Relaxed structures: InSiTe3

In InSiTe3, a fraction x of the Te atoms was replaced by S. Every composition used one cell of 10 atoms with 6 of these sites, and the atoms and the lattice relaxed.

InSiTe3 (P-31m), relaxed in BEEF-vdW (VASP):
{"group": "P-31m", "cell": {"a": 7.212, "c": 7.517}, "sites": [["In", "2c", "1/3", "2/3", 0], ["Si", "2e", 0, 0, 0.1551], ["Te", "6k", 0, 0.3355, 0.2571]]}

InSiTe2S (C2), relaxed in rVV10 (our DFT code):
{"group": "C2", "cell": {"a": 6.965, "b": 11.9, "c": 7.041, "beta": 91.26}, "sites": [["In", "2a", 0, 0.3366, 0], ["In", "2a", 0, 0.677, 0], ["S", "4c", 0.1681, 0.8361, 0.2378], ["Si", "4c", 0.0163, 0.9876, 0.165], ["Te", "4c", 0.1712, 0.4996, 0.2805], ["Te", "4c", 0.1762, 0.1699, 0.2783]]}

InSiTe2S (C2), relaxed in BEEF-vdW (VASP):
{"group": "C2", "cell": {"a": 6.963, "b": 11.91, "c": 7.445, "beta": 91.24}, "sites": [["In", "2a", 0, 0.3376, 0], ["In", "2a", 0, 0.6767, 0], ["S", "4c", 0.1674, 0.837, 0.2227], ["Si", "4c", 0.0161, 0.9874, 0.1551], ["Te", "4c", 0.1729, 0.5, 0.2651], ["Te", "4c", 0.1757, 0.1684, 0.2615]]}

InSiTe2S (C2), relaxed in HSE06+D3(BJ) (our DFT code):
{"group": "C2", "cell": {"a": 6.729, "b": 11.545, "c": 6.806, "beta": 91.5}, "sites": [["In", "2a", 0, 0.3357, 0], ["In", "2a", 0, 0.6769, 0], ["S", "4c", 0.173, 0.8339, 0.2384], ["Si", "4c", 0.0178, 0.9884, 0.1672], ["Te", "4c", 0.1693, 0.4997, 0.2807], ["Te", "4c", 0.1792, 0.1718, 0.2804]]}

In2Si2Te3S3 (Cm), relaxed in rVV10 (our DFT code):
{"group": "Cm", "cell": {"a": 6.801, "b": 11.685, "c": 6.901, "beta": 91.56}, "sites": [["In", "4b", 0.0133, 0.3339, 0.0109], ["S", "2a", 0.1606, 0.5, 0.7601], ["S", "4b", 0.3443, 0.3422, 0.2497], ["Si", "2a", 0.4697, 0.5, 0.8279], ["Si", "2a", 0.4836, 0.5, 0.1641], ["Te", "2a", 0.3443, 0, 0.2912], ["Te", "4b", 0.1633, 0.173, 0.7178]]}

In2Si2Te3S3 (Cm), relaxed in BEEF-vdW (VASP):
{"group": "Cm", "cell": {"a": 6.797, "b": 11.696, "c": 7.316, "beta": 91.38}, "sites": [["In", "4b", 0.0143, 0.3344, 0.0092], ["S", "2a", 0.1632, 0.5, 0.7751], ["S", "4b", 0.3436, 0.3429, 0.2338], ["Si", "2a", 0.4703, 0.5, 0.84], ["Si", "2a", 0.4821, 0.5, 0.1553], ["Te", "2a", 0.341, 0, 0.2733], ["Te", "4b", 0.1638, 0.1714, 0.7352]]}

In2Si2Te3S3 (Cm), relaxed in HSE06+D3(BJ) (our DFT code):
{"group": "Cm", "cell": {"a": 6.593, "b": 11.318, "c": 6.686, "beta": 91.57}, "sites": [["In", "4b", 0.012, 0.3333, 0.0119], ["S", "2a", 0.1553, 0.5, 0.7612], ["S", "4b", 0.343, 0.3394, 0.2498], ["Si", "2a", 0.4707, 0.5, 0.8246], ["Si", "2a", 0.4857, 0.5, 0.1646], ["Te", "2a", 0.3472, 0, 0.2923], ["Te", "4b", 0.1655, 0.1747, 0.7168]]}

In2Si2TeS5 (Cm), relaxed in rVV10 (our DFT code):
{"group": "Cm", "cell": {"a": 6.551, "b": 11.056, "c": 6.684, "beta": 90.07}, "sites": [["In", "4b", 0.0052, 0.3308, 0.9897], ["S", "2a", 0.1813, 0.5, 0.7391], ["S", "4b", 0.1592, 0.163, 0.7405], ["S", "4b", 0.3317, 0.333, 0.249], ["Si", "2a", 0.4801, 0.5, 0.1744], ["Si", "2a", 0.4996, 0.5, 0.8316], ["Te", "2a", 0.3468, 0, 0.2965]]}

In2Si2TeS5 (Cm), relaxed in BEEF-vdW (VASP):
{"group": "Cm", "cell": {"a": 6.536, "b": 11.052, "c": 7.111, "beta": 90.2}, "sites": [["In", "4b", 0.0055, 0.3312, 0.9906], ["S", "2a", 0.1816, 0.5, 0.756], ["S", "4b", 0.1587, 0.1621, 0.758], ["S", "4b", 0.3325, 0.3339, 0.2319], ["Si", "2a", 0.4804, 0.5, 0.1621], ["Si", "2a", 0.4993, 0.5, 0.8418], ["Te", "2a", 0.3454, 0, 0.279]]}

In2Si2TeS5 (Cm), relaxed in HSE06+D3(BJ) (our DFT code):
{"group": "Cm", "cell": {"a": 6.354, "b": 10.774, "c": 6.502, "beta": 90.13}, "sites": [["In", "4b", 0.0044, 0.3309, 0.011], ["S", "2a", 0.1791, 0.5, 0.2606], ["S", "4b", 0.1637, 0.165, 0.2597], ["S", "4b", 0.3278, 0.3308, 0.7512], ["Si", "2a", 0.0018, 0, 0.169], ["Si", "2a", 0.4793, 0.5, 0.8233], ["Te", "2a", 0.3479, 0, 0.7034]]}

InSiS3 (P-31m), relaxed in rVV10 (our DFT code):
{"group": "P-31m", "cell": {"a": 6.307, "c": 6.524}, "sites": [["In", "2c", "1/3", "2/3", 0], ["S", "6k", 0, 0.3302, 0.263], ["Si", "2e", 0, 0, 0.1748]]}

InSiS3 (P-31m), relaxed in BEEF-vdW (VASP):
{"group": "P-31m", "cell": {"a": 6.299, "c": 6.95}, "sites": [["In", "2c", "1/3", "2/3", 0], ["S", "6k", 0, 0.3288, 0.2452], ["Si", "2e", 0, 0, 0.1631]]}

InSiS3 (P-31m), relaxed in HSE06+D3(BJ) (our DFT code):
{"group": "P-31m", "cell": {"a": 6.145, "c": 6.352}, "sites": [["In", "2c", "1/3", "2/3", 0], ["S", "6k", 0, 0.334, 0.2631], ["Si", "2e", 0, 0, 0.1762]]}
